Relaxed structures: TiNbGe2Si2

A uniaxial stress strained TiNbGe2Si2 along [100]. Positive strain is tensile. Indices refer to the conventional cell of the ordered crystal (C2). The atoms and the rest of the lattice relaxed, so that the only stress is the imposed one.

TiNbGe2Si2 (C2), -1% uniaxial strain along [100], relaxed in PBEsol (Quantum ESPRESSO):
{"group": "C2", "cell": {"a": 4.83, "b": 8.42, "c": 4.974, "beta": 118.87}, "sites": [["Ge", "2a", 0, 0.8427, 0], ["Ge", "2b", 0, 0.587, 0.5], ["Nb", "2b", 0, 0.2488, 0.5], ["Si", "2a", 0, 0.1585, 0], ["Si", "2b", 0, 0.9138, 0.5], ["Ti", "2a", 0, 0.4993, 0]]}

TiNbGe2Si2 (C2), -0.5% uniaxial strain along [100], relaxed in PBEsol (Quantum ESPRESSO):
{"group": "C2", "cell": {"a": 4.854, "b": 8.417, "c": 4.975, "beta": 119.02}, "sites": [["Ge", "2a", 0, 0.8425, 0], ["Ge", "2b", 0, 0.5869, 0.5], ["Nb", "2b", 0, 0.2487, 0.5], ["Si", "2a", 0, 0.1587, 0], ["Si", "2b", 0, 0.9139, 0.5], ["Ti", "2a", 0, 0.4992, 0]]}

TiNbGe2Si2 (C2), +0.5% uniaxial strain along [100], relaxed in PBEsol (Quantum ESPRESSO):
{"group": "C2", "cell": {"a": 4.903, "b": 8.41, "c": 4.977, "beta": 119.32}, "sites": [["Ge", "2a", 0, 0.8421, 0], ["Ge", "2b", 0, 0.5867, 0.5], ["Nb", "2b", 0, 0.2486, 0.5], ["Si", "2a", 0, 0.1592, 0], ["Si", "2b", 0, 0.9143, 0.5], ["Ti", "2a", 0, 0.4991, 0]]}

TiNbGe2Si2 (C2), +1% uniaxial strain along [100], relaxed in PBEsol (Quantum ESPRESSO):
{"group": "C2", "cell": {"a": 4.927, "b": 8.407, "c": 4.978, "beta": 119.47}, "sites": [["Ge", "2a", 0, 0.8419, 0], ["Ge", "2b", 0, 0.5867, 0.5], ["Nb", "2b", 0, 0.2485, 0.5], ["Si", "2a", 0, 0.1594, 0], ["Si", "2b", 0, 0.9145, 0.5], ["Ti", "2a", 0, 0.499, 0]]}

TiNbGe2Si2 (C2), +1% uniaxial strain along [100], other dimensions held, relaxed in PBEsol (Quantum ESPRESSO):
{"group": "C2", "cell": {"a": 4.927, "b": 8.413, "c": 4.988, "beta": 119.41}, "sites": [["Ge", "2a", 0, 0.842, 0], ["Ge", "2b", 0, 0.5867, 0.5], ["Nb", "2b", 0, 0.2485, 0.5], ["Si", "2a", 0, 0.1594, 0], ["Si", "2b", 0, 0.9144, 0.5], ["Ti", "2a", 0, 0.4991, 0]]}
